Relaxed structures: BaSrPd2Ga2

In BaSrPd2Ga2, every Pd atom was replaced by Cu, Ag or Pt. Each began in the structure of BaSrPd2Ga2, and the atoms and the lattice relaxed within its symmetry.

BaSrPd2Ga2 (P-3m1), relaxed in r2SCAN (our DFT code):
{"group": "P-3m1", "cell": {"a": 4.365, "c": 9.431}, "sites": [["Ba", "1a", 0, 0, 0], ["Ga", "2d", "1/3", "2/3", 0.7387], ["Pd", "2d", "1/3", "2/3", 0.2625], ["Sr", "1b", 0, 0, 0.5]]}

BaSrPd2Ga2 (P-3m1), relaxed in r2SCAN+SOC (our DFT code):
{"group": "P-3m1", "cell": {"a": 4.364, "c": 9.427}, "sites": [["Ba", "1a", 0, 0, 0], ["Ga", "2d", "1/3", "2/3", 0.7387], ["Pd", "2d", "1/3", "2/3", 0.2623], ["Sr", "1b", 0, 0, 0.5]]}

BaSrPd2Ga2 (P-3m1), relaxed in SCAN+rVV10 (VASP):
{"group": "P-3m1", "cell": {"a": 4.328, "c": 9.351}, "sites": [["Ba", "1a", 0, 0, 0], ["Ga", "2d", "1/3", "2/3", 0.7387], ["Pd", "2d", "1/3", "2/3", 0.2609], ["Sr", "1b", 0, 0, 0.5]]}

BaSrPd2Ga2 (P-3m1), relaxed in HSE06 (our DFT code):
{"group": "P-3m1", "cell": {"a": 4.414, "c": 9.338}, "sites": [["Ba", "1a", 0, 0, 0], ["Ga", "2d", "1/3", "2/3", 0.7385], ["Pd", "2d", "1/3", "2/3", 0.264], ["Sr", "1b", 0, 0, 0.5]]}

BaSrPd2Ga2 (P-3m1), relaxed in LDA (SIESTA) (doubtful: it relaxed to a cell whose proportions differ from the given one's by over 8%):
{"group": "P-3m1", "cell": {"a": 4.352, "c": 8.704}, "sites": [["Ba", "1a", 0, 0, 0], ["Ga", "2d", "1/3", "2/3", 0.7352], ["Pd", "2d", "1/3", "2/3", 0.2653], ["Sr", "1b", 0, 0, 0.5]]}

BaSrCu2Ga2 (P-3m1), relaxed in PBEsol (our DFT code):
{"group": "P-3m1", "cell": {"a": 4.288, "c": 9.152}, "sites": [["Ba", "1a", 0, 0, 0], ["Cu", "2d", "1/3", "2/3", 0.2649], ["Ga", "2d", "1/3", "2/3", 0.7392], ["Sr", "1b", 0, 0, 0.5]]}

BaSrCu2Ga2 (P-3m1), relaxed in r2SCAN+SOC (our DFT code):
{"group": "P-3m1", "cell": {"a": 4.312, "c": 9.416}, "sites": [["Ba", "1a", 0, 0, 0], ["Cu", "2d", "1/3", "2/3", 0.2649], ["Ga", "2d", "1/3", "2/3", 0.7391], ["Sr", "1b", 0, 0, 0.5]]}

BaSrCu2Ga2 (P-3m1), relaxed in SCAN+rVV10 (VASP):
{"group": "P-3m1", "cell": {"a": 4.293, "c": 9.295}, "sites": [["Ba", "1a", 0, 0, 0], ["Cu", "2d", "1/3", "2/3", 0.2647], ["Ga", "2d", "1/3", "2/3", 0.7375], ["Sr", "1b", 0, 0, 0.5]]}

BaSrCu2Ga2 (P-3m1), relaxed in HSE06 (our DFT code):
{"group": "P-3m1", "cell": {"a": 4.374, "c": 9.455}, "sites": [["Ba", "1a", 0, 0, 0], ["Cu", "2d", "1/3", "2/3", 0.2655], ["Ga", "2d", "1/3", "2/3", 0.739], ["Sr", "1b", 0, 0, 0.5]]}

BaSrCu2Ga2 (P-3m1), relaxed in LDA (SIESTA):
{"group": "P-3m1", "cell": {"a": 4.262, "c": 8.873}, "sites": [["Ba", "1a", 0, 0, 0], ["Cu", "2d", "1/3", "2/3", 0.2658], ["Ga", "2d", "1/3", "2/3", 0.7382], ["Sr", "1b", 0, 0, 0.5]]}

BaSrAg2Ga2 (P-3m1), relaxed in PBEsol (our DFT code):
{"group": "P-3m1", "cell": {"a": 4.62, "c": 8.544}, "sites": [["Ag", "2d", "1/3", "2/3", 0.2701], ["Ba", "1a", 0, 0, 0], ["Ga", "2d", "1/3", "2/3", 0.7322], ["Sr", "1b", 0, 0, 0.5]]}

BaSrAg2Ga2 (P-3m1), relaxed in r2SCAN+SOC (our DFT code):
{"group": "P-3m1", "cell": {"a": 4.639, "c": 8.879}, "sites": [["Ag", "2d", "1/3", "2/3", 0.2703], ["Ba", "1a", 0, 0, 0], ["Ga", "2d", "1/3", "2/3", 0.7325], ["Sr", "1b", 0, 0, 0.5]]}

BaSrAg2Ga2 (P-3m1), relaxed in SCAN+rVV10 (VASP):
{"group": "P-3m1", "cell": {"a": 4.588, "c": 8.808}, "sites": [["Ag", "2d", "1/3", "2/3", 0.2701], ["Ba", "1a", 0, 0, 0], ["Ga", "2d", "1/3", "2/3", 0.7318], ["Sr", "1b", 0, 0, 0.5]]}

BaSrAg2Ga2 (P-3m1), relaxed in HSE06 (our DFT code):
{"group": "P-3m1", "cell": {"a": 4.709, "c": 8.832}, "sites": [["Ag", "2d", "1/3", "2/3", 0.2715], ["Ba", "1a", 0, 0, 0], ["Ga", "2d", "1/3", "2/3", 0.7309], ["Sr", "1b", 0, 0, 0.5]]}

BaSrAg2Ga2 (P-3m1), relaxed in LDA (SIESTA):
{"group": "P-3m1", "cell": {"a": 4.585, "c": 8.331}, "sites": [["Ag", "2d", "1/3", "2/3", 0.2707], ["Ba", "1a", 0, 0, 0], ["Ga", "2d", "1/3", "2/3", 0.7314], ["Sr", "1b", 0, 0, 0.5]]}

BaSrPt2Ga2 (P-3m1), relaxed in r2SCAN (our DFT code):
{"group": "P-3m1", "cell": {"a": 4.333, "c": 9.401}, "sites": [["Ba", "1a", 0, 0, 0], ["Ga", "2d", "1/3", "2/3", 0.7385], ["Pt", "2d", "1/3", "2/3", 0.2621], ["Sr", "1b", 0, 0, 0.5]]}

BaSrPt2Ga2 (P-3m1), relaxed in PBEsol (our DFT code):
{"group": "P-3m1", "cell": {"a": 4.352, "c": 8.906}, "sites": [["Ba", "1a", 0, 0, 0], ["Ga", "2d", "1/3", "2/3", 0.7365], ["Pt", "2d", "1/3", "2/3", 0.2636], ["Sr", "1b", 0, 0, 0.5]]}

BaSrPt2Ga2 (P-3m1), relaxed in r2SCAN+SOC (our DFT code):
{"group": "P-3m1", "cell": {"a": 4.327, "c": 9.386}, "sites": [["Ba", "1a", 0, 0, 0], ["Ga", "2d", "1/3", "2/3", 0.7381], ["Pt", "2d", "1/3", "2/3", 0.2616], ["Sr", "1b", 0, 0, 0.5]]}

BaSrPt2Ga2 (P-3m1), relaxed in SCAN+rVV10 (VASP):
{"group": "P-3m1", "cell": {"a": 4.289, "c": 9.278}, "sites": [["Ba", "1a", 0, 0, 0], ["Ga", "2d", "1/3", "2/3", 0.7374], ["Pt", "2d", "1/3", "2/3", 0.2615], ["Sr", "1b", 0, 0, 0.5]]}

BaSrPt2Ga2 (P-3m1), relaxed in HSE06 (our DFT code):
{"group": "P-3m1", "cell": {"a": 4.374, "c": 9.291}, "sites": [["Ba", "1a", 0, 0, 0], ["Ga", "2d", "1/3", "2/3", 0.7386], ["Pt", "2d", "1/3", "2/3", 0.2632], ["Sr", "1b", 0, 0, 0.5]]}

BaSrPt2Ga2 (P-3m1), relaxed in LDA (SIESTA) (doubtful: it relaxed to a cell whose proportions differ from the given one's by over 8%):
{"group": "P-3m1", "cell": {"a": 4.335, "c": 8.695}, "sites": [["Ba", "1a", 0, 0, 0], ["Ga", "2d", "1/3", "2/3", 0.7353], ["Pt", "2d", "1/3", "2/3", 0.2648], ["Sr", "1b", 0, 0, 0.5]]}

BaSrCu2Ga2 (P-3m1), held on the lattice of BaSrPd2Ga2, relaxed in r2SCAN (our DFT code):
{"group": "P-3m1", "cell": {"a": 4.364, "c": 9.434}, "sites": [["Ba", "1a", 0, 0, 0], ["Cu", "2d", "1/3", "2/3", 0.2651], ["Ga", "2d", "1/3", "2/3", 0.7385], ["Sr", "1b", 0, 0, 0.5]]}

BaSrCu2Ga2 (P-3m1), held on the lattice of BaSrPd2Ga2, relaxed in PBEsol (our DFT code):
{"group": "P-3m1", "cell": {"a": 4.369, "c": 8.977}, "sites": [["Ba", "1a", 0, 0, 0], ["Cu", "2d", "1/3", "2/3", 0.266], ["Ga", "2d", "1/3", "2/3", 0.7377], ["Sr", "1b", 0, 0, 0.5]]}

BaSrCu2Ga2 (P-3m1), held on the lattice of BaSrPd2Ga2, relaxed in r2SCAN+SOC (our DFT code):
{"group": "P-3m1", "cell": {"a": 4.364, "c": 9.426}, "sites": [["Ba", "1a", 0, 0, 0], ["Cu", "2d", "1/3", "2/3", 0.265], ["Ga", "2d", "1/3", "2/3", 0.7386], ["Sr", "1b", 0, 0, 0.5]]}

BaSrCu2Ga2 (P-3m1), held on the lattice of BaSrPd2Ga2, relaxed in SCAN+rVV10 (VASP):
{"group": "P-3m1", "cell": {"a": 4.328, "c": 9.352}, "sites": [["Ba", "1a", 0, 0, 0], ["Cu", "2d", "1/3", "2/3", 0.2588], ["Ga", "2d", "1/3", "2/3", 0.7395], ["Sr", "1b", 0, 0, 0.5]]}

BaSrCu2Ga2 (P-3m1), held on the lattice of BaSrPd2Ga2, relaxed in HSE06 (our DFT code):
{"group": "P-3m1", "cell": {"a": 4.414, "c": 9.338}, "sites": [["Ba", "1a", 0, 0, 0], ["Cu", "2d", "1/3", "2/3", 0.2658], ["Ga", "2d", "1/3", "2/3", 0.7382], ["Sr", "1b", 0, 0, 0.5]]}

BaSrCu2Ga2 (P-3m1), held on the lattice of BaSrPd2Ga2, relaxed in LDA (SIESTA) (doubtful: it relaxed to a cell whose proportions differ from the given one's by over 8%):
{"group": "P-3m1", "cell": {"a": 4.352, "c": 8.704}, "sites": [["Ba", "1a", 0, 0, 0], ["Cu", "2d", "1/3", "2/3", 0.2668], ["Ga", "2d", "1/3", "2/3", 0.7366], ["Sr", "1b", 0, 0, 0.5]]}
